Relaxed structures: MgZn2S2Se

In MgZn2S2Se, one Mg atom in 9 was replaced by Al or Sb. All runs used one cell of 54 atoms, in which the atoms and the lattice relaxed.

MgZn2S2Se (Imm2), relaxed in SG4 (VASP):
{"group": "Imm2", "cell": {"a": 3.897, "b": 3.92, "c": 16.716}, "sites": [["Mg", "2a", 0, 0, 0.3397], ["S", "2b", 0, 0.5, 0.0801], ["S", "2b", 0, 0.5, 0.4259], ["Se", "2b", 0, 0.5, 0.7432], ["Zn", "2a", 0, 0, 0.0035], ["Zn", "2a", 0, 0, 0.6576]]}

MgZn2S2Se (Imm2), relaxed in r2SCAN+rVV10 (our DFT code):
{"group": "Imm2", "cell": {"a": 3.909, "b": 3.928, "c": 16.722}, "sites": [["Mg", "2a", 0, 0, 0.3395], ["S", "2b", 0, 0.5, 0.0802], ["S", "2b", 0, 0.5, 0.4254], ["Se", "2b", 0, 0.5, 0.7436], ["Zn", "2a", 0, 0, 0.0034], ["Zn", "2a", 0, 0, 0.6579]]}

MgZn2S2Se (Imm2), relaxed in ωB97X (VASP):
{"group": "Imm2", "cell": {"a": 3.926, "b": 3.945, "c": 16.791}, "sites": [["Mg", "2a", 0, 0, 0.3395], ["S", "2b", 0, 0.5, 0.0802], ["S", "2b", 0, 0.5, 0.4243], ["Se", "2b", 0, 0.5, 0.7446], ["Zn", "2a", 0, 0, 0.0029], ["Zn", "2a", 0, 0, 0.6586]]}

Al substituting for Mg in MgZn2S2Se (Imm2), 1 in 9, relaxed in r2SCAN (our DFT code):
{"group": "Imm2", "cell": {"a": 11.814, "b": 11.827, "c": 16.764}, "sites": [["Al", "2b", 0, 0.5, 0.6725], ["Mg", "4c", 0.1657, 0, 0.1744], ["Mg", "4d", 0, 0.1674, 0.6719], ["Mg", "8e", 0.1661, 0.3337, 0.1728], ["S", "2a", 0, 0, 0.4141], ["S", "2a", 0, 0, 0.758], ["S", "4c", 0.1664, 0.5, 0.2586], ["S", "4c", 0.1667, 0.5, 0.9139], ["S", "4d", 0, 0.3339, 0.4139], ["S", "4d", 0, 0.3427, 0.7542], ["S", "8e", 0.1658, 0.1672, 0.2587], ["S", "8e", 0.1664, 0.1669, 0.9132], ["Se", "2a", 0, 0, 0.0772], ["Se", "4c", 0.1601, 0.5, 0.5821], ["Se", "4d", 0, 0.3333, 0.0771], ["Se", "8e", 0.1671, 0.167, 0.5774], ["Zn", "2b", 0, 0.5, 0.3365], ["Zn", "2b", 0, 0.5, 0.9915], ["Zn", "4c", 0.1664, 0, 0.4916], ["Zn", "4c", 0.1669, 0, 0.8363], ["Zn", "4d", 0, 0.1668, 0.337], ["Zn", "4d", 0, 0.167, 0.9908], ["Zn", "8e", 0.1664, 0.3329, 0.4907], ["Zn", "8e", 0.1687, 0.3345, 0.8364]]}

Al substituting for Mg in MgZn2S2Se (Imm2), 1 in 9, relaxed in PBEsol (our DFT code):
{"group": "Imm2", "cell": {"a": 11.737, "b": 11.769, "c": 16.715}, "sites": [["Al", "2b", 0, 0.5, 0.0055], ["Mg", "4c", 0.1654, 0, 0.508], ["Mg", "4d", 0, 0.1673, 0.0055], ["Mg", "8e", 0.1661, 0.3338, 0.5063], ["S", "2a", 0, 0, 0.0923], ["S", "2a", 0, 0, 0.7474], ["S", "4c", 0.1664, 0.5, 0.5929], ["S", "4c", 0.1666, 0.5, 0.2471], ["S", "4d", 0, 0.3339, 0.7473], ["S", "4d", 0, 0.3425, 0.0884], ["S", "8e", 0.1658, 0.1673, 0.5929], ["S", "8e", 0.1664, 0.167, 0.2464], ["Se", "2a", 0, 0, 0.4096], ["Se", "4c", 0.1608, 0.5, 0.9143], ["Se", "4d", 0, 0.3333, 0.4095], ["Se", "8e", 0.1671, 0.1669, 0.9099], ["Zn", "2b", 0, 0.5, 0.3244], ["Zn", "2b", 0, 0.5, 0.6702], ["Zn", "4c", 0.1665, 0, 0.8245], ["Zn", "4c", 0.1669, 0, 0.17], ["Zn", "4d", 0, 0.1668, 0.6708], ["Zn", "4d", 0, 0.167, 0.3237], ["Zn", "8e", 0.1664, 0.3328, 0.8238], ["Zn", "8e", 0.1684, 0.3345, 0.1699]]}

Al substituting for Mg in MgZn2S2Se (Imm2), 1 in 9, relaxed in SG4 (VASP):
{"group": "Imm2", "cell": {"a": 11.73, "b": 11.76, "c": 16.7}, "sites": [["Al", "2b", 0, 0.5, 0.6727], ["Mg", "4c", 0.1657, 0, 0.1748], ["Mg", "4d", 0, 0.1674, 0.6723], ["Mg", "8e", 0.1661, 0.3338, 0.173], ["S", "2a", 0, 0, 0.4139], ["S", "2a", 0, 0, 0.7587], ["S", "4c", 0.1664, 0.5, 0.2593], ["S", "4c", 0.1667, 0.5, 0.9138], ["S", "4d", 0, 0.334, 0.4138], ["S", "4d", 0, 0.3424, 0.7551], ["S", "8e", 0.1658, 0.1673, 0.2593], ["S", "8e", 0.1664, 0.1669, 0.913], ["Se", "2a", 0, 0, 0.0766], ["Se", "4c", 0.1606, 0.5, 0.5813], ["Se", "4d", 0, 0.3332, 0.0765], ["Se", "8e", 0.1671, 0.1671, 0.5768], ["Zn", "2b", 0, 0.5, 0.3366], ["Zn", "2b", 0, 0.5, 0.991], ["Zn", "4c", 0.1664, 0, 0.4912], ["Zn", "4c", 0.1669, 0, 0.8364], ["Zn", "4d", 0, 0.1668, 0.3373], ["Zn", "4d", 0, 0.1669, 0.9904], ["Zn", "8e", 0.1664, 0.3331, 0.4903], ["Zn", "8e", 0.1685, 0.3345, 0.8365]]}

Al substituting for Mg in MgZn2S2Se (Imm2), 1 in 9, relaxed in r2SCAN+rVV10 (our DFT code):
{"group": "Imm2", "cell": {"a": 11.753, "b": 11.774, "c": 16.704}, "sites": [["Al", "2b", 0, 0.5, 0.0057], ["Mg", "4c", 0.1655, 0, 0.5077], ["Mg", "4d", 0, 0.1673, 0.0053], ["Mg", "8e", 0.1661, 0.3338, 0.5062], ["S", "2a", 0, 0, 0.0916], ["S", "2a", 0, 0, 0.7474], ["S", "4c", 0.1664, 0.5, 0.5921], ["S", "4c", 0.1666, 0.5, 0.2471], ["S", "4d", 0, 0.3339, 0.7475], ["S", "4d", 0, 0.3426, 0.0875], ["S", "8e", 0.1658, 0.1672, 0.5921], ["S", "8e", 0.1664, 0.1669, 0.2465], ["Se", "2a", 0, 0, 0.4102], ["Se", "4c", 0.1604, 0.5, 0.9153], ["Se", "4d", 0, 0.3334, 0.4103], ["Se", "8e", 0.1671, 0.1669, 0.9106], ["Zn", "2b", 0, 0.5, 0.3246], ["Zn", "2b", 0, 0.5, 0.6699], ["Zn", "4c", 0.1665, 0, 0.8248], ["Zn", "4c", 0.167, 0, 0.1696], ["Zn", "4d", 0, 0.1668, 0.6706], ["Zn", "4d", 0, 0.1672, 0.3241], ["Zn", "8e", 0.1664, 0.3327, 0.8241], ["Zn", "8e", 0.1687, 0.3345, 0.1697]]}

Al substituting for Mg in MgZn2S2Se (Imm2), 1 in 9, relaxed in HSE06 (our DFT code):
{"group": "Imm2", "cell": {"a": 11.871, "b": 11.885, "c": 16.838}, "sites": [["Al", "2b", 0, 0.5, 0.6725], ["Mg", "4c", 0.1657, 0, 0.1744], ["Mg", "4d", 0, 0.1674, 0.6719], ["Mg", "8e", 0.1661, 0.3337, 0.1728], ["S", "2a", 0, 0, 0.4141], ["S", "2a", 0, 0, 0.7573], ["S", "4c", 0.1664, 0.5, 0.2579], ["S", "4c", 0.1667, 0.5, 0.9139], ["S", "4d", 0, 0.3339, 0.4139], ["S", "4d", 0, 0.3429, 0.7533], ["S", "8e", 0.1658, 0.1671, 0.2579], ["S", "8e", 0.1664, 0.1669, 0.9131], ["Se", "2a", 0, 0, 0.0778], ["Se", "4c", 0.16, 0.5, 0.5828], ["Se", "4d", 0, 0.3332, 0.0777], ["Se", "8e", 0.1671, 0.167, 0.5781], ["Zn", "2b", 0, 0.5, 0.3361], ["Zn", "2b", 0, 0.5, 0.992], ["Zn", "4c", 0.1664, 0, 0.4922], ["Zn", "4c", 0.1669, 0, 0.8358], ["Zn", "4d", 0, 0.1667, 0.3366], ["Zn", "4d", 0, 0.167, 0.9912], ["Zn", "8e", 0.1663, 0.3327, 0.4911], ["Zn", "8e", 0.1689, 0.3346, 0.8361]]}

Sb substituting for Mg in MgZn2S2Se (Imm2), 1 in 9, spin-polarized, relaxed in r2SCAN (our DFT code):
{"group": "Imm2", "cell": {"a": 11.727, "b": 11.91, "c": 16.932}, "sites": [["Mg", "4c", 0.175, 0, 0.1715], ["Mg", "4d", 0, 0.1589, 0.6687], ["Mg", "8e", 0.1676, 0.3338, 0.1716], ["S", "2a", 0, 0, 0.4107], ["S", "2a", 0, 0, 0.7586], ["S", "4c", 0.1657, 0.5, 0.9111], ["S", "4c", 0.1679, 0.5, 0.2571], ["S", "4d", 0, 0.3021, 0.7707], ["S", "4d", 0, 0.332, 0.4093], ["S", "8e", 0.1678, 0.1634, 0.9161], ["S", "8e", 0.1683, 0.1671, 0.2567], ["Sb", "2b", 0, 0.5, 0.7021], ["Se", "2a", 0, 0, 0.0806], ["Se", "4c", 0.1614, 0.5, 0.5719], ["Se", "4d", 0, 0.3338, 0.0762], ["Se", "8e", 0.1669, 0.1665, 0.5742], ["Zn", "2b", 0, 0.5, 0.3345], ["Zn", "2b", 0, 0.5, 0.9909], ["Zn", "4c", 0.1667, 0, 0.8371], ["Zn", "4c", 0.1669, 0, 0.4891], ["Zn", "4d", 0, 0.1643, 0.9937], ["Zn", "4d", 0, 0.1655, 0.3334], ["Zn", "8e", 0.1633, 0.334, 0.4894], ["Zn", "8e", 0.1716, 0.328, 0.8402]]}

Sb substituting for Mg in MgZn2S2Se (Imm2), 1 in 9, spin-polarized, relaxed in PBEsol (our DFT code):
{"group": "Imm2", "cell": {"a": 11.651, "b": 11.836, "c": 16.887}, "sites": [["Mg", "4c", 0.176, 0, 0.172], ["Mg", "4d", 0, 0.1589, 0.6683], ["Mg", "8e", 0.1676, 0.3338, 0.1719], ["S", "2a", 0, 0, 0.4108], ["S", "2a", 0, 0, 0.7593], ["S", "4c", 0.1656, 0.5, 0.9111], ["S", "4c", 0.1679, 0.5, 0.258], ["S", "4d", 0, 0.3023, 0.7711], ["S", "4d", 0, 0.3321, 0.4093], ["S", "8e", 0.1674, 0.1634, 0.9161], ["S", "8e", 0.1682, 0.1672, 0.2577], ["Sb", "2b", 0, 0.5, 0.7013], ["Se", "2a", 0, 0, 0.0806], ["Se", "4c", 0.1601, 0.5, 0.5719], ["Se", "4d", 0, 0.3338, 0.0755], ["Se", "8e", 0.1673, 0.1666, 0.5732], ["Zn", "2b", 0, 0.5, 0.3348], ["Zn", "2b", 0, 0.5, 0.9905], ["Zn", "4c", 0.1666, 0, 0.8373], ["Zn", "4c", 0.167, 0, 0.4886], ["Zn", "4d", 0, 0.164, 0.9936], ["Zn", "4d", 0, 0.1655, 0.3338], ["Zn", "8e", 0.1635, 0.3342, 0.4889], ["Zn", "8e", 0.1715, 0.3284, 0.8403]]}

Sb substituting for Mg in MgZn2S2Se (Imm2), 1 in 9, spin-polarized, relaxed in r2SCAN+rVV10 (our DFT code):
{"group": "Imm2", "cell": {"a": 11.675, "b": 11.868, "c": 16.869}, "sites": [["Mg", "4c", 0.1754, 0, 0.1717], ["Mg", "4d", 0, 0.1585, 0.6682], ["Mg", "8e", 0.1676, 0.3339, 0.1716], ["S", "2a", 0, 0, 0.4104], ["S", "2a", 0, 0, 0.7586], ["S", "4c", 0.1654, 0.5, 0.9107], ["S", "4c", 0.168, 0.5, 0.2571], ["S", "4d", 0, 0.3006, 0.7708], ["S", "4d", 0, 0.332, 0.4092], ["S", "8e", 0.1679, 0.1631, 0.9164], ["S", "8e", 0.1684, 0.1672, 0.2568], ["Sb", "2b", 0, 0.5, 0.7032], ["Se", "2a", 0, 0, 0.081], ["Se", "4c", 0.1602, 0.5, 0.5725], ["Se", "4d", 0, 0.3339, 0.076], ["Se", "8e", 0.1672, 0.1663, 0.5738], ["Zn", "2b", 0, 0.5, 0.3345], ["Zn", "2b", 0, 0.5, 0.9907], ["Zn", "4c", 0.1666, 0, 0.8372], ["Zn", "4c", 0.1672, 0, 0.4886], ["Zn", "4d", 0, 0.1642, 0.9939], ["Zn", "4d", 0, 0.1655, 0.3333], ["Zn", "8e", 0.1631, 0.3341, 0.4895], ["Zn", "8e", 0.1715, 0.3276, 0.8403]]}

Sb substituting for Mg in MgZn2S2Se (Imm2), 1 in 9, spin-polarized, relaxed in HSE06 (our DFT code):
{"group": "Imm2", "cell": {"a": 11.787, "b": 11.966, "c": 16.991}, "sites": [["Mg", "4c", 0.1747, 0.5, 0.4952], ["Mg", "4d", 0, 0.3414, 0.9978], ["Mg", "8e", 0.1676, 0.1661, 0.495], ["S", "2b", 0, 0.5, 0.2559], ["S", "2b", 0, 0.5, 0.9086], ["S", "4c", 0.1658, 0, 0.7556], ["S", "4c", 0.1678, 0, 0.4103], ["S", "4d", 0, 0.1679, 0.2571], ["S", "4d", 0, 0.1972, 0.8972], ["S", "8e", 0.1678, 0.3364, 0.7507], ["S", "8e", 0.1682, 0.3329, 0.4107], ["Sb", "2a", 0, 0, 0.9648], ["Se", "2b", 0, 0.5, 0.5856], ["Se", "4c", 0.1613, 0, 0.0938], ["Se", "4d", 0, 0.1662, 0.5898], ["Se", "8e", 0.1669, 0.3336, 0.0917], ["Zn", "2a", 0, 0, 0.3324], ["Zn", "2a", 0, 0, 0.6754], ["Zn", "4c", 0.1669, 0.5, 0.8299], ["Zn", "4c", 0.167, 0.5, 0.1771], ["Zn", "4d", 0, 0.3344, 0.3335], ["Zn", "4d", 0, 0.3355, 0.6726], ["Zn", "8e", 0.1635, 0.1659, 0.1767], ["Zn", "8e", 0.1716, 0.1719, 0.8272]]}

Sb substituting for Mg in MgZn2S2Se (Imm2), 1 in 9, spin-polarized, relaxed in ωB97X (VASP):
{"group": "Imm2", "cell": {"a": 11.744, "b": 11.918, "c": 16.962}, "sites": [["Mg", "4c", 0.1738, 0.5, 0.4958], ["Mg", "4d", 0, 0.3413, 0.9975], ["Mg", "8e", 0.1675, 0.1664, 0.495], ["S", "2b", 0, 0.5, 0.2558], ["S", "2b", 0, 0.5, 0.9087], ["S", "4c", 0.166, 0, 0.7554], ["S", "4c", 0.1678, 0, 0.4106], ["S", "4d", 0, 0.168, 0.2572], ["S", "4d", 0, 0.1972, 0.8972], ["S", "8e", 0.1679, 0.3363, 0.7507], ["S", "8e", 0.1681, 0.3332, 0.4109], ["Sb", "2a", 0, 0, 0.9643], ["Se", "2b", 0, 0.5, 0.5862], ["Se", "4c", 0.1627, 0, 0.0944], ["Se", "4d", 0, 0.1663, 0.5897], ["Se", "8e", 0.1667, 0.3336, 0.0914], ["Zn", "2a", 0, 0, 0.3326], ["Zn", "2a", 0, 0, 0.6752], ["Zn", "4c", 0.1669, 0.5, 0.1766], ["Zn", "4c", 0.1669, 0.5, 0.83], ["Zn", "4d", 0, 0.3345, 0.3336], ["Zn", "4d", 0, 0.3352, 0.6727], ["Zn", "8e", 0.1634, 0.1662, 0.1765], ["Zn", "8e", 0.1719, 0.1722, 0.827]]}
